Monoclinic YGa2AlAs4 from first principles

YGa2AlAs4 was derived from InGa2AlN4 (Pm; itself made from GaN by substitution) by replacing In by Y, then replacing N by As.

How was it computed?
VASP relaxed the cell in LDA, with PBE PAW potentials (Al, Ga_d, As, Y_sv), a 520 eV cutoff, Gaussian smearing of 0.02 eV. That geometry also served for the hybrid HSE06@PBE (GPAW) and TPSS (VASP). A copy was also relaxed with the machine-learned potential MACE-MPA-0.

Computing times, on virtual CPUs of a shared server
Method | k-points | One run
LDA (VASP) | 4×7×4 | not given
TPSS (VASP) | 4×7×4 | not given
HSE06@PBE (GPAW) | 3×4×2 | 2.1 min on 2 CPUs
MACE-MPA-0 | n/a | under 1 s on 1 CPU
One run is the wall time to compute the 8-atom cell from scratch, at fixed geometry with those k-points, plus any analysis of its bands, orbitals and charges, which differs between methods.

A machine-learned potential finds that this structure, once disturbed, distorts and gains at least 11 meV per atom.

Where are the atoms?
The crystal is monoclinic (Pm). Its primitive cell in extended XYZ format, in Å:
8
Lattice="6.6736 0 -0.0181 0 4.0491 0 -0.0453 0 7.294" pbc="T T T"
As 5.741 0 4.994
As 2.424 2.025 6.114
As 5.741 2.025 0.917
As 2.719 0 2.489
Al 3.301 0 4.949
Ga -0.034 2.025 6.033
Ga 3.338 2.025 1.178
Y 6.62 0 2.42

Y has 4 As at 2.67 to 2.77 Å; Al has 4 As at 2.44 to 2.53 Å; Ga has 4 As at 2.39 to 2.51 Å.

What does the calculation predict?
Property | Method and value
Band gap (eV) | LDA gives 0.41, HSE06@PBE gives 1.19, TPSS gives 0.66
Formation energy (eV/atom) | LDA gives −0.407, MACE-MPA-0 gives −0.465
Volume per atom (Å³) | LDA gives 24.64, MACE-MPA-0 gives 26.06
Harmonic-mean electron mass (m_e) | LDA gives 0.082
Harmonic-mean hole mass (m_e) | LDA gives 0.71

In LDA the gap is indirect; the valence edge is mainly As p and Y d; the conduction edge is mainly As s and Ga s.

What is known of its stability?
At 0 K, MACE-MPA-0 finds almost no stiffness against one strain.